Relaxed structures: Al4N3P

One point defect at a time was put into Al4N3P: N vacancy (site 2 of 3); P-on-Al antisite (site 2 of 4); F interstitial. The perfect cell has 32 atoms. Its lattice was held, and the atoms relaxed.

Al4N3P (Pm), relaxed in r2SCAN:
{"group": "Pm", "cell": {"a": 5.288, "b": 3.278, "c": 5.756, "beta": 90.45}, "sites": [["Al", "1a", 0.522, 0, 0.7953], ["Al", "1a", 0.9343, 0, 0.1678], ["Al", "1b", 0.0168, 0.5, 0.667], ["Al", "1b", 0.5258, 0.5, 0.3744], ["N", "1a", 0.8847, 0, 0.8186], ["N", "1b", 0.3868, 0.5, 0.669], ["N", "1b", 0.8784, 0.5, 0.3493], ["P", "1a", 0.3712, 0, 0.1586]]}

A neutral N vacancy (site 2 of 3) in Al4N3P (Pm), 32-atom cell, spin-polarized, relaxed in r2SCAN:
31
Lattice="-5.2656 0 -5.7352 5.311 0 -5.7773 5.2883 -6.5563 -0.021" pbc="T T T"
P 2.015 -3.241 -10.594
Al -0.379 0 -10.336
Al 2.803 -4.897 -9.367
N 4.667 -4.884 -9.421
Al 2.834 -1.579 -9.36
N 2.048 -4.917 -7.678
N 7.363 -4.906 -7.678
N 2.074 -1.65 -7.657
Al 5.415 -4.914 -7.646
Al 0.127 -1.642 -7.625
Al 2.919 0 -7.003
Al 2.776 -3.272 -6.94
Al -2.534 0 -6.917
N -0.591 -3.307 -6.802
N 4.698 -3.25 -6.823
N -0.604 0 -6.767
P 2.056 0 -4.897
Al -0.322 -3.33 -4.809
P 1.992 -3.315 -4.838
Al 4.966 -3.226 -4.83
P -3.403 0 -4.849
Al -0.275 0 -4.803
N 4.676 -4.881 -3.851
N -0.612 -1.675 -3.83
N 4.644 -1.673 -3.665
Al 2.811 -4.978 -3.604
Al 2.781 -1.659 -3.611
Al 5.386 -4.839 -2.063
Al 0.098 -1.717 -2.042
N 2.025 -1.639 -1.922
Al 2.753 -3.285 -1.184

A neutral N vacancy (site 2 of 3) in Al4N3P (Pm), 32-atom cell, spin-polarized, relaxed in PBEsol:
31
Lattice="-5.2606 0 -5.7303 5.3222 0 -5.7873 5.2914 -6.56 -0.0285" pbc="T T T"
P 2.023 -3.245 -10.609
Al -0.39 0 -10.351
Al 2.818 -4.896 -9.368
N 4.688 -4.887 -9.432
Al 2.844 -1.577 -9.374
N 2.06 -4.92 -7.675
Al 5.436 -4.921 -7.652
N 7.383 -4.918 -7.69
N 2.091 -1.642 -7.661
Al 0.144 -1.639 -7.623
Al 2.794 -3.27 -6.954
Al 2.951 0 -7.013
Al -2.517 0 -6.918
N -0.576 -3.305 -6.803
N 4.715 -3.255 -6.832
N -0.588 0 -6.765
P 1.992 -3.315 -4.851
P -3.426 0 -4.859
P 2.072 0 -4.908
Al -0.33 -3.335 -4.813
Al 4.961 -3.225 -4.841
Al -0.27 0 -4.798
N 4.687 -4.886 -3.858
N -0.605 -1.674 -3.829
N 4.657 -1.673 -3.673
Al 2.813 -4.983 -3.616
Al 2.787 -1.664 -3.61
Al 5.395 -4.842 -2.061
Al 0.103 -1.718 -2.033
N 2.029 -1.64 -1.917
Al 2.763 -3.29 -1.195

A neutral N vacancy (site 2 of 3) in Al4N3P (Pm), 32-atom cell, spin-polarized, relaxed in r2SCAN+D3(BJ)-ATM:
31
Lattice="-5.2441 0 -5.716 5.301 0 -5.7686 5.2725 -6.5393 -0.0263" pbc="T T T"
P 2.018 -3.232 -10.573
Al -0.375 0 -10.313
N 4.664 -4.871 -9.402
Al 2.803 -4.883 -9.346
Al 2.833 -1.572 -9.341
N 2.049 -4.905 -7.66
N 7.352 -4.896 -7.666
Al 5.409 -4.902 -7.63
Al 0.137 -1.637 -7.604
N 2.079 -1.644 -7.639
Al 2.928 0 -6.987
Al 2.776 -3.263 -6.927
Al -2.517 0 -6.898
N -0.58 -3.298 -6.785
N 4.692 -3.241 -6.811
N -0.593 0 -6.75
P 2.056 0 -4.89
Al -0.321 -3.322 -4.797
P 1.989 -3.307 -4.83
Al 4.951 -3.218 -4.824
P -3.395 0 -4.84
Al -0.269 0 -4.792
N 4.667 -4.871 -3.847
N -0.605 -1.668 -3.82
N 4.636 -1.669 -3.66
Al 2.805 -4.967 -3.599
Al 2.775 -1.656 -3.604
Al 5.371 -4.831 -2.059
Al 0.098 -1.708 -2.033
N 2.02 -1.634 -1.918
Al 2.747 -3.276 -1.185

A neutral P-on-Al antisite (site 2 of 4) in Al4N3P (Pm), 32-atom cell, relaxed in r2SCAN:
32
Lattice="-5.2656 0 -5.7352 5.311 0 -5.7773 5.2883 -6.5563 -0.021" pbc="T T T"
P 2.035 -3.297 -10.575
Al -0.264 0 -10.505
N 4.678 -4.819 -9.648
Al 2.841 -4.939 -9.326
Al 2.81 -1.611 -9.349
Al 5.401 -4.92 -7.831
Al 0.113 -1.636 -7.81
N 7.36 -4.911 -7.683
N 2.071 -1.645 -7.662
N 2.064 -4.909 -7.637
N -0.645 0 -7.425
Al 2.781 -3.282 -6.935
Al -2.407 0 -6.95
Al 2.711 0 -6.903
N 4.705 -3.317 -6.834
N -0.583 -3.239 -6.813
Al 4.981 -3.327 -4.878
Al -0.307 -3.229 -4.857
P -3.289 0 -4.86
P 2.012 -3.26 -4.819
P 1.847 0 -4.782
P -0.318 0 -4.512
N 4.655 -1.737 -3.892
N 4.695 -5.032 -3.617
Al 2.787 -4.945 -3.593
Al 2.818 -1.617 -3.57
N -0.594 -1.525 -3.596
N 2.041 -1.647 -1.88
Al 5.402 -4.923 -1.805
Al 0.114 -1.634 -1.784
Al 2.758 -3.274 -1.179
N -0.664 0 -0.942

A neutral P-on-Al antisite (site 2 of 4) in Al4N3P (Pm), 32-atom cell, relaxed in PBEsol:
32
Lattice="-5.2606 0 -5.7303 5.3222 0 -5.7873 5.2914 -6.56 -0.0285" pbc="T T T"
P 2.048 -3.301 -10.585
Al -0.259 0 -10.503
N 4.7 -4.821 -9.657
Al 2.825 -1.615 -9.353
Al 2.855 -4.952 -9.333
Al 5.423 -4.916 -7.84
Al 0.132 -1.644 -7.811
N 7.375 -4.911 -7.69
N 2.084 -1.649 -7.662
N 2.076 -4.917 -7.638
N -0.626 0 -7.419
Al 2.797 -3.287 -6.946
Al -2.395 0 -6.947
Al 2.727 0 -6.912
N 4.723 -3.321 -6.846
N -0.568 -3.239 -6.817
Al 4.98 -3.339 -4.884
Al -0.312 -3.221 -4.855
P -3.287 0 -4.861
P 2.017 -3.259 -4.827
P 1.837 0 -4.801
P -0.338 0 -4.533
N 4.669 -1.739 -3.898
N 4.707 -5.035 -3.632
Al 2.795 -4.945 -3.594
Al 2.825 -1.608 -3.574
N -0.584 -1.525 -3.604
N 2.045 -1.643 -1.879
Al 5.41 -4.927 -1.811
Al 0.119 -1.633 -1.782
Al 2.766 -3.273 -1.187
N -0.66 0 -0.944

A neutral P-on-Al antisite (site 2 of 4) in Al4N3P (Pm), 32-atom cell, relaxed in r2SCAN+D3(BJ)-ATM:
32
Lattice="-5.2441 0 -5.716 5.301 0 -5.7686 5.2725 -6.5393 -0.0263" pbc="T T T"
P 2.038 -3.289 -10.553
Al -0.256 0 -10.478
N 4.675 -4.806 -9.629
Al 2.842 -4.928 -9.306
Al 2.81 -1.608 -9.329
Al 5.395 -4.905 -7.816
Al 0.122 -1.634 -7.79
N 7.346 -4.897 -7.671
N 2.066 -4.898 -7.62
N 2.073 -1.642 -7.645
N -0.633 0 -7.405
Al 2.78 -3.274 -6.922
Al -2.39 0 -6.928
Al 2.709 0 -6.89
N 4.699 -3.31 -6.823
N -0.573 -3.23 -6.797
Al 4.967 -3.322 -4.87
P 2.01 -3.251 -4.811
Al -0.305 -3.217 -4.843
P -3.276 0 -4.847
P 1.843 0 -4.777
P -0.317 0 -4.505
N 4.647 -1.733 -3.887
N 4.686 -5.017 -3.615
Al 2.782 -4.932 -3.586
Al 2.813 -1.611 -3.564
N -0.587 -1.522 -3.589
N 2.037 -1.641 -1.877
Al 5.388 -4.91 -1.804
Al 0.115 -1.629 -1.778
Al 2.752 -3.265 -1.179
N -0.661 0 -0.94

A neutral F interstitial in Al4N3P (Pm), 32-atom cell, spin-polarized, relaxed in r2SCAN:
33
Lattice="-5.2656 0 -5.7352 5.311 0 -5.7773 5.2883 -6.5563 -0.021" pbc="T T T"
P 1.933 -3.23 -10.572
Al 4.895 -6.532 -10.497
N 4.689 -4.835 -9.502
Al 2.86 -4.811 -9.255
Al 2.822 -1.639 -9.242
Al 5.363 -4.877 -7.668
N 7.313 -4.957 -7.632
N 2.025 -4.878 -7.611
Al 0.059 -1.639 -7.553
N 2.045 -1.639 -7.592
Al 2.746 -6.515 -6.923
N 4.603 -6.416 -6.871
Al 2.761 -3.264 -6.864
Al 2.761 -0.014 -6.864
N -0.685 -3.418 -6.85
N 4.674 -3.268 -6.738
F 0.304 -1.639 -5.701
P 7.316 -6.455 -4.761
Al -0.299 -3.2 -4.801
Al -0.299 -0.078 -4.801
P -3.378 -0.049 -4.795
P 2.028 -3.379 -4.74
Al 4.872 -3.302 -4.741
N 4.666 -4.999 -3.745
N 4.627 -1.639 -3.693
N -0.675 -1.639 -3.564
Al 2.837 -5.023 -3.499
Al 2.777 -1.639 -3.519
Al 5.341 -4.958 -1.912
Al 0.055 -1.639 -1.809
N 2.017 -1.639 -1.839
Al 2.723 -3.32 -1.166
N -0.637 -0.011 -0.96

A neutral F interstitial in Al4N3P (Pm), 32-atom cell, spin-polarized, relaxed in PBEsol:
33
Lattice="-5.2606 0 -5.7303 5.3222 0 -5.7873 5.2914 -6.56 -0.0285" pbc="T T T"
P 1.938 -3.229 -10.587
Al 4.896 -6.535 -10.507
N 4.713 -4.836 -9.511
Al 2.877 -4.803 -9.257
Al 2.838 -1.64 -9.252
Al 5.381 -4.879 -7.676
N 7.325 -4.961 -7.639
N 2.034 -4.879 -7.611
Al 0.07 -1.64 -7.561
N 2.053 -1.64 -7.599
Al 2.759 -6.519 -6.934
N 4.621 -6.426 -6.877
Al 2.773 -3.263 -6.873
Al 2.773 -0.017 -6.873
N -0.671 -3.414 -6.849
N 4.689 -3.27 -6.748
F 0.347 -1.64 -5.701
P 7.325 -6.449 -4.774
Al -0.301 -3.205 -4.805
P -3.384 -0.051 -4.8
Al -0.301 -0.075 -4.805
P 2.033 -3.391 -4.746
Al 4.866 -3.305 -4.748
N 4.682 -5.004 -3.753
N 4.636 -1.64 -3.7
N -0.662 -1.64 -3.573
Al 2.846 -5.037 -3.499
Al 2.776 -1.64 -3.526
Al 5.35 -4.961 -1.917
Al 0.06 -1.64 -1.808
N 2.017 -1.64 -1.837
Al 2.728 -3.321 -1.175
N -0.633 -0.01 -0.96

A neutral F interstitial in Al4N3P (Pm), 32-atom cell, spin-polarized, relaxed in r2SCAN+D3(BJ)-ATM:
33
Lattice="-5.2441 0 -5.716 5.301 0 -5.7686 5.2725 -6.5393 -0.0263" pbc="T T T"
P 1.936 -3.22 -10.551
Al 4.886 -6.515 -10.476
N 4.687 -4.821 -9.483
Al 2.862 -4.795 -9.234
Al 2.823 -1.635 -9.222
Al 5.356 -4.863 -7.654
N 2.026 -4.865 -7.594
N 7.299 -4.944 -7.62
N 2.045 -1.635 -7.576
Al 0.066 -1.635 -7.535
Al 2.744 -6.498 -6.909
N 4.598 -6.399 -6.859
Al 2.759 -3.255 -6.85
Al 2.759 -0.015 -6.85
N -0.675 -3.41 -6.832
N 4.667 -3.259 -6.726
F 0.313 -1.635 -5.687
P 7.3 -6.436 -4.757
Al -0.295 -3.192 -4.79
Al -0.295 -0.077 -4.79
P -3.365 -0.05 -4.782
P 2.027 -3.373 -4.731
Al 4.858 -3.294 -4.733
N 4.659 -4.988 -3.741
N 4.618 -1.635 -3.688
N -0.667 -1.635 -3.556
Al 2.833 -5.014 -3.492
Al 2.771 -1.635 -3.514
Al 5.328 -4.946 -1.912
Al 0.057 -1.635 -1.803
N 2.013 -1.635 -1.836
Al 2.716 -3.311 -1.167
N -0.634 -0.011 -0.958
